Relaxed structures: MgZn5S4Se2

In MgZn5S4Se2, one Se atom in 6 (next to 3 Mg and 1 Zn) was replaced by Cl, Sb or I. All runs used one cell of 36 atoms, in which the atoms and the lattice relaxed.

Cl substituting for Se (next to 3 Mg and 1 Zn) in MgZn5S4Se2 (P3m1), 1 in 6, relaxed in r2SCAN (VASP):
{"group": "P31m", "cell": {"a": 6.771, "c": 19.393}, "sites": [["Cl", "1a", 0, 0, 0.2944], ["Mg", "3c", 0, 0.3388, 0.3414], ["S", "1a", 0, 0, 0.9574], ["S", "2b", "1/3", "2/3", 0.9557], ["S", "3c", 0, 0.3314, 0.4657], ["S", "3c", 0, 0.3329, 0.7977], ["S", "3c", 0, 0.662, 0.1162], ["Se", "2b", "1/3", "2/3", 0.2828], ["Se", "3c", 0, 0.6662, 0.6314], ["Zn", "1a", 0, 0, 0.1265], ["Zn", "1a", 0, 0, 0.8352], ["Zn", "2b", "1/3", "2/3", 0.1538], ["Zn", "2b", "1/3", "2/3", 0.8343], ["Zn", "3c", 0, 0.3328, 0.6774], ["Zn", "3c", 0, 0.6628, 0.993], ["Zn", "3c", 0, 0.6649, 0.5049]]}

Cl substituting for Se (next to 3 Mg and 1 Zn) in MgZn5S4Se2 (P3m1), 1 in 6, relaxed in PBEsol (VASP):
{"group": "P31m", "cell": {"a": 6.732, "c": 19.342}, "sites": [["Cl", "1a", 0, 0, 0.7076], ["Mg", "3c", 0, 0.6619, 0.6581], ["S", "1a", 0, 0, 0.0426], ["S", "2b", "1/3", "2/3", 0.0446], ["S", "3c", 0, 0.3386, 0.8846], ["S", "3c", 0, 0.6672, 0.202], ["S", "3c", 0, 0.6683, 0.5332], ["Se", "2b", "1/3", "2/3", 0.7185], ["Se", "3c", 0, 0.3338, 0.3681], ["Zn", "1a", 0, 0, 0.1644], ["Zn", "1a", 0, 0, 0.8753], ["Zn", "2b", "1/3", "2/3", 0.1657], ["Zn", "2b", "1/3", "2/3", 0.8468], ["Zn", "3c", 0, 0.3345, 0.4944], ["Zn", "3c", 0, 0.3373, 0.0073], ["Zn", "3c", 0, 0.6671, 0.322]]}

Sb substituting for Se (next to 3 Mg and 1 Zn) in MgZn5S4Se2 (P3m1), 1 in 6, spin-polarized, relaxed in r2SCAN (VASP):
{"group": "P31m", "cell": {"a": 6.75, "c": 19.507}, "sites": [["Mg", "3c", 0, 0.6462, 0.6569], ["S", "1a", 0, 0, 0.0442], ["S", "2b", "1/3", "2/3", 0.0462], ["S", "3c", 0, 0.3374, 0.8873], ["S", "3c", 0, 0.6633, 0.5319], ["S", "3c", 0, 0.6673, 0.2031], ["Sb", "1a", 0, 0, 0.721], ["Se", "2b", "1/3", "2/3", 0.7197], ["Se", "3c", 0, 0.3331, 0.368], ["Zn", "1a", 0, 0, 0.1638], ["Zn", "1a", 0, 0, 0.851], ["Zn", "2b", "1/3", "2/3", 0.1658], ["Zn", "2b", "1/3", "2/3", 0.8484], ["Zn", "3c", 0, 0.3309, 0.4934], ["Zn", "3c", 0, 0.3364, 0.0071], ["Zn", "3c", 0, 0.667, 0.3222]]}

Sb substituting for Se (next to 3 Mg and 1 Zn) in MgZn5S4Se2 (P3m1), 1 in 6, spin-polarized, relaxed in PBEsol (VASP):
{"group": "P31m", "cell": {"a": 6.703, "c": 19.462}, "sites": [["Mg", "3c", 0, 0.3531, 0.3434], ["S", "1a", 0, 0, 0.9552], ["S", "2b", "1/3", "2/3", 0.9539], ["S", "3c", 0, 0.333, 0.7974], ["S", "3c", 0, 0.3362, 0.469], ["S", "3c", 0, 0.6632, 0.1119], ["Sb", "1a", 0, 0, 0.2781], ["Se", "2b", "1/3", "2/3", 0.2783], ["Se", "3c", 0, 0.667, 0.6325], ["Zn", "1a", 0, 0, 0.1481], ["Zn", "1a", 0, 0, 0.8358], ["Zn", "2b", "1/3", "2/3", 0.1504], ["Zn", "2b", "1/3", "2/3", 0.8348], ["Zn", "3c", 0, 0.3333, 0.6787], ["Zn", "3c", 0, 0.6645, 0.9925], ["Zn", "3c", 0, 0.6681, 0.5073]]}

I substituting for Se (next to 3 Mg and 1 Zn) in MgZn5S4Se2 (P3m1), 1 in 6, relaxed in r2SCAN (VASP):
{"group": "P31m", "cell": {"a": 6.805, "c": 19.478}, "sites": [["I", "1a", 0, 0, 0.7193], ["Mg", "3c", 0, 0.6333, 0.6546], ["S", "1a", 0, 0, 0.0433], ["S", "2b", "1/3", "2/3", 0.0453], ["S", "3c", 0, 0.3383, 0.8864], ["S", "3c", 0, 0.6671, 0.5315], ["S", "3c", 0, 0.6672, 0.2018], ["Se", "2b", "1/3", "2/3", 0.7187], ["Se", "3c", 0, 0.3335, 0.3668], ["Zn", "1a", 0, 0, 0.1646], ["Zn", "1a", 0, 0, 0.8729], ["Zn", "2b", "1/3", "2/3", 0.166], ["Zn", "2b", "1/3", "2/3", 0.8489], ["Zn", "3c", 0, 0.3343, 0.4929], ["Zn", "3c", 0, 0.3373, 0.0085], ["Zn", "3c", 0, 0.667, 0.3215]]}

I substituting for Se (next to 3 Mg and 1 Zn) in MgZn5S4Se2 (P3m1), 1 in 6, relaxed in PBEsol (VASP):
{"group": "P31m", "cell": {"a": 6.758, "c": 19.423}, "sites": [["I", "1a", 0, 0, 0.2788], ["Mg", "3c", 0, 0.3671, 0.3457], ["S", "1a", 0, 0, 0.9563], ["S", "2b", "1/3", "2/3", 0.9546], ["S", "3c", 0, 0.3325, 0.4694], ["S", "3c", 0, 0.3329, 0.7983], ["S", "3c", 0, 0.6617, 0.1131], ["Se", "2b", "1/3", "2/3", 0.2795], ["Se", "3c", 0, 0.6666, 0.6334], ["Zn", "1a", 0, 0, 0.1291], ["Zn", "1a", 0, 0, 0.8353], ["Zn", "2b", "1/3", "2/3", 0.1505], ["Zn", "2b", "1/3", "2/3", 0.8343], ["Zn", "3c", 0, 0.3332, 0.6788], ["Zn", "3c", 0, 0.6635, 0.9914], ["Zn", "3c", 0, 0.6654, 0.5075]]}
